Relaxed structures: ZnHgSSe

Hydrostatic pressure was applied to ZnHgSSe. The atoms and the lattice relaxed at each pressure.

ZnHgSSe (P3m1), at 0.5 GPa, relaxed in r2SCAN (VASP):
{"group": "P3m1", "cell": {"a": 4.075, "c": 6.724}, "sites": [["Hg", "1a", 0, 0, 0.4996], ["S", "1b", "1/3", "2/3", 0.6471], ["Se", "1a", 0, 0, 0.1077], ["Zn", "1b", "1/3", "2/3", 0.9916]]}

ZnHgSSe (P3m1), at 0.5 GPa, relaxed in PBE (VASP):
{"group": "P3m1", "cell": {"a": 4.126, "c": 6.786}, "sites": [["Hg", "1a", 0, 0, 0.5013], ["S", "1b", "1/3", "2/3", 0.6457], ["Se", "1a", 0, 0, 0.1079], ["Zn", "1b", "1/3", "2/3", 0.9911]]}

ZnHgSSe (P3m1), at 1 GPa, relaxed in r2SCAN (VASP):
{"group": "P3m1", "cell": {"a": 4.063, "c": 6.71}, "sites": [["Hg", "1a", 0, 0, 0.4992], ["S", "1b", "1/3", "2/3", 0.6473], ["Se", "1a", 0, 0, 0.1077], ["Zn", "1b", "1/3", "2/3", 0.9918]]}

ZnHgSSe (P3m1), at 1 GPa, relaxed in PBE (VASP):
{"group": "P3m1", "cell": {"a": 4.113, "c": 6.769}, "sites": [["Hg", "1a", 0, 0, 0.501], ["S", "1b", "1/3", "2/3", 0.6459], ["Se", "1a", 0, 0, 0.1079], ["Zn", "1b", "1/3", "2/3", 0.9913]]}

ZnHgSSe (P3m1), at 1.5 GPa, relaxed in r2SCAN (VASP):
{"group": "P3m1", "cell": {"a": 4.052, "c": 6.697}, "sites": [["Hg", "1a", 0, 0, 0.4989], ["S", "1b", "1/3", "2/3", 0.6475], ["Se", "1a", 0, 0, 0.1076], ["Zn", "1b", "1/3", "2/3", 0.9919]]}

ZnHgSSe (P3m1), at 1.5 GPa, relaxed in PBE (VASP):
{"group": "P3m1", "cell": {"a": 4.1, "c": 6.754}, "sites": [["Hg", "1a", 0, 0, 0.5007], ["S", "1b", "1/3", "2/3", 0.646], ["Se", "1a", 0, 0, 0.1079], ["Zn", "1b", "1/3", "2/3", 0.9914]]}
